Relaxed structures: Cu2Ga2SeTe3

Biaxial strain was applied to Cu2Ga2SeTe3 in the (001) plane. Positive strain is tensile. Indices refer to the conventional cell of the ordered crystal (C2). On the tetragonal axes of the simpler crystal in which Se and Te aren't told apart, (001) is of the type {101}. The atoms and the rest of the lattice relaxed, so that the only stress is the imposed one.

Cu2Ga2SeTe3 (C2), relaxed in HSE06:
{"group": "C2", "cell": {"a": 13.16, "b": 5.972, "c": 5.954, "beta": 116.35}, "sites": [["Cu", "4c", 0.1191, 0.0001, 0.8563], ["Ga", "4c", 0.1216, 0.476, 0.3822], ["Se", "2b", 0, 0.2379, 0.5], ["Te", "2a", 0, 0.7393, 0], ["Te", "4c", 0.2498, 0.7357, 0.7585]]}

Cu2Ga2SeTe3 (C2), relaxed in r2SCAN+SOC:
{"group": "C2", "cell": {"a": 13.156, "b": 5.934, "c": 5.926, "beta": 116.37}, "sites": [["Cu", "4c", 0.1191, 0.0001, 0.8565], ["Ga", "4c", 0.1215, 0.4753, 0.3826], ["Se", "2b", 0, 0.2323, 0.5], ["Te", "2a", 0, 0.7445, 0], ["Te", "4c", 0.2497, 0.7365, 0.7627]]}

Cu2Ga2SeTe3 (C2), -1.2% biaxial strain in the (001) plane, relaxed in HSE06:
{"group": "C2", "cell": {"a": 13.004, "b": 5.901, "c": 6.009, "beta": 116.2}, "sites": [["Cu", "4c", 0.1193, 0.0021, 0.8568], ["Ga", "4c", 0.1213, 0.4765, 0.3816], ["Se", "2b", 0, 0.2355, 0.5], ["Te", "2a", 0, 0.7392, 0], ["Te", "4c", 0.2494, 0.7344, 0.7576]]}

Cu2Ga2SeTe3 (C2), -1.2% biaxial strain in the (001) plane, relaxed in PBEsol:
{"group": "C2", "cell": {"a": 12.925, "b": 5.814, "c": 5.939, "beta": 116.16}, "sites": [["Cu", "4c", 0.1189, 0.0024, 0.8555], ["Ga", "4c", 0.1215, 0.476, 0.3819], ["Se", "2b", 0, 0.227, 0.5], ["Te", "2a", 0, 0.7476, 0], ["Te", "4c", 0.2495, 0.7347, 0.7655]]}

Cu2Ga2SeTe3 (C2), -1.2% biaxial strain in the (001) plane, relaxed in r2SCAN:
{"group": "C2", "cell": {"a": 12.994, "b": 5.862, "c": 5.98, "beta": 116.22}, "sites": [["Cu", "4c", 0.1192, 0.0019, 0.8562], ["Ga", "4c", 0.1213, 0.4761, 0.3818], ["Se", "2b", 0, 0.231, 0.5], ["Te", "2a", 0, 0.7442, 0], ["Te", "4c", 0.2495, 0.7348, 0.7619]]}

Cu2Ga2SeTe3 (C2), -1.2% biaxial strain in the (001) plane, relaxed in r2SCAN+SOC:
{"group": "C2", "cell": {"a": 12.997, "b": 5.862, "c": 5.983, "beta": 116.22}, "sites": [["Cu", "4c", 0.1192, 0.002, 0.8561], ["Ga", "4c", 0.1213, 0.4761, 0.3817], ["Se", "2b", 0, 0.2308, 0.5], ["Te", "2a", 0, 0.7444, 0], ["Te", "4c", 0.2495, 0.7347, 0.762]]}

Cu2Ga2SeTe3 (C2), -2.4% biaxial strain in the (001) plane, relaxed in HSE06:
{"group": "C2", "cell": {"a": 12.846, "b": 5.829, "c": 6.066, "beta": 116.03}, "sites": [["Cu", "4c", 0.1196, 0.0043, 0.8568], ["Ga", "4c", 0.121, 0.4772, 0.3805], ["Se", "2b", 0, 0.2335, 0.5], ["Te", "2a", 0, 0.7392, 0], ["Te", "4c", 0.2491, 0.7325, 0.7569]]}

Cu2Ga2SeTe3 (C2), -2.4% biaxial strain in the (001) plane, relaxed in PBEsol:
{"group": "C2", "cell": {"a": 12.768, "b": 5.744, "c": 5.998, "beta": 115.95}, "sites": [["Cu", "4c", 0.1189, 0.0045, 0.8549], ["Ga", "4c", 0.1213, 0.4771, 0.3811], ["Se", "2b", 0, 0.2255, 0.5], ["Te", "2a", 0, 0.7471, 0], ["Te", "4c", 0.2494, 0.7325, 0.7648]]}

Cu2Ga2SeTe3 (C2), -2.4% biaxial strain in the (001) plane, relaxed in r2SCAN:
{"group": "C2", "cell": {"a": 12.836, "b": 5.791, "c": 6.037, "beta": 116.04}, "sites": [["Cu", "4c", 0.1194, 0.004, 0.8563], ["Ga", "4c", 0.1211, 0.4769, 0.381], ["Se", "2b", 0, 0.2291, 0.5], ["Te", "2a", 0, 0.7438, 0], ["Te", "4c", 0.2493, 0.733, 0.761]]}

Cu2Ga2SeTe3 (C2), -2.4% biaxial strain in the (001) plane, relaxed in r2SCAN+SOC:
{"group": "C2", "cell": {"a": 12.84, "b": 5.791, "c": 6.04, "beta": 116.04}, "sites": [["Cu", "4c", 0.1194, 0.0041, 0.8562], ["Ga", "4c", 0.121, 0.4769, 0.3811], ["Se", "2b", 0, 0.2289, 0.5], ["Te", "2a", 0, 0.7439, 0], ["Te", "4c", 0.2493, 0.733, 0.7612]]}

Cu2Ga2SeTe3 (C2), -3.6% biaxial strain in the (001) plane, relaxed in HSE06:
{"group": "C2", "cell": {"a": 12.688, "b": 5.758, "c": 6.121, "beta": 115.82}, "sites": [["Cu", "4c", 0.1199, 0.0069, 0.857], ["Ga", "4c", 0.1206, 0.478, 0.3795], ["Se", "2b", 0, 0.2311, 0.5], ["Te", "2a", 0, 0.7391, 0], ["Te", "4c", 0.2486, 0.7304, 0.7559]]}

Cu2Ga2SeTe3 (C2), -3.6% biaxial strain in the (001) plane, relaxed in PBEsol:
{"group": "C2", "cell": {"a": 12.611, "b": 5.673, "c": 6.059, "beta": 115.74}, "sites": [["Cu", "4c", 0.1191, 0.0069, 0.8546], ["Ga", "4c", 0.1211, 0.4782, 0.3803], ["Se", "2b", 0, 0.2237, 0.5], ["Te", "2a", 0, 0.7467, 0], ["Te", "4c", 0.2493, 0.7302, 0.764]]}

Cu2Ga2SeTe3 (C2), -3.6% biaxial strain in the (001) plane, relaxed in r2SCAN:
{"group": "C2", "cell": {"a": 12.678, "b": 5.72, "c": 6.094, "beta": 115.82}, "sites": [["Cu", "4c", 0.1196, 0.0064, 0.8563], ["Ga", "4c", 0.1208, 0.4779, 0.3803], ["Se", "2b", 0, 0.2271, 0.5], ["Te", "2a", 0, 0.7432, 0], ["Te", "4c", 0.249, 0.731, 0.7603]]}

Cu2Ga2SeTe3 (C2), -3.6% biaxial strain in the (001) plane, relaxed in r2SCAN+SOC:
{"group": "C2", "cell": {"a": 12.682, "b": 5.72, "c": 6.097, "beta": 115.81}, "sites": [["Cu", "4c", 0.1195, 0.0064, 0.8561], ["Ga", "4c", 0.1208, 0.4779, 0.3803], ["Se", "2b", 0, 0.2269, 0.5], ["Te", "2a", 0, 0.7434, 0], ["Te", "4c", 0.2491, 0.7309, 0.7604]]}

Cu2Ga2SeTe3 (C2), -3.6% biaxial strain in the (001) plane, other dimensions held, relaxed in HSE06:
{"group": "C2", "cell": {"a": 12.688, "b": 5.758, "c": 5.913, "beta": 115.53}, "sites": [["Cu", "4c", 0.1189, 0.0055, 0.8555], ["Ga", "4c", 0.1213, 0.4771, 0.3805], ["Se", "2b", 0, 0.2322, 0.5], ["Te", "2a", 0, 0.7402, 0], ["Te", "4c", 0.2489, 0.7316, 0.7593]]}

Cu2Ga2SeTe3 (C2), -3.6% biaxial strain in the (001) plane, other dimensions held, relaxed in PBEsol:
{"group": "C2", "cell": {"a": 12.611, "b": 5.673, "c": 5.839, "beta": 115.49}, "sites": [["Cu", "4c", 0.1186, 0.0053, 0.854], ["Ga", "4c", 0.1215, 0.477, 0.381], ["Se", "2b", 0, 0.2257, 0.5], ["Te", "2a", 0, 0.7471, 0], ["Te", "4c", 0.2492, 0.7318, 0.7659]]}

Cu2Ga2SeTe3 (C2), -3.6% biaxial strain in the (001) plane, other dimensions held, relaxed in r2SCAN:
{"group": "C2", "cell": {"a": 12.678, "b": 5.72, "c": 5.883, "beta": 115.54}, "sites": [["Cu", "4c", 0.1189, 0.005, 0.8553], ["Ga", "4c", 0.1213, 0.4769, 0.3811], ["Se", "2b", 0, 0.2285, 0.5], ["Te", "2a", 0, 0.744, 0], ["Te", "4c", 0.2491, 0.7323, 0.7627]]}

Cu2Ga2SeTe3 (C2), -3.6% biaxial strain in the (001) plane, other dimensions held, relaxed in r2SCAN+SOC:
{"group": "C2", "cell": {"a": 12.681, "b": 5.72, "c": 5.885, "beta": 115.55}, "sites": [["Cu", "4c", 0.1189, 0.005, 0.8552], ["Ga", "4c", 0.1213, 0.4769, 0.381], ["Se", "2b", 0, 0.2283, 0.5], ["Te", "2a", 0, 0.7442, 0], ["Te", "4c", 0.2492, 0.7322, 0.7628]]}
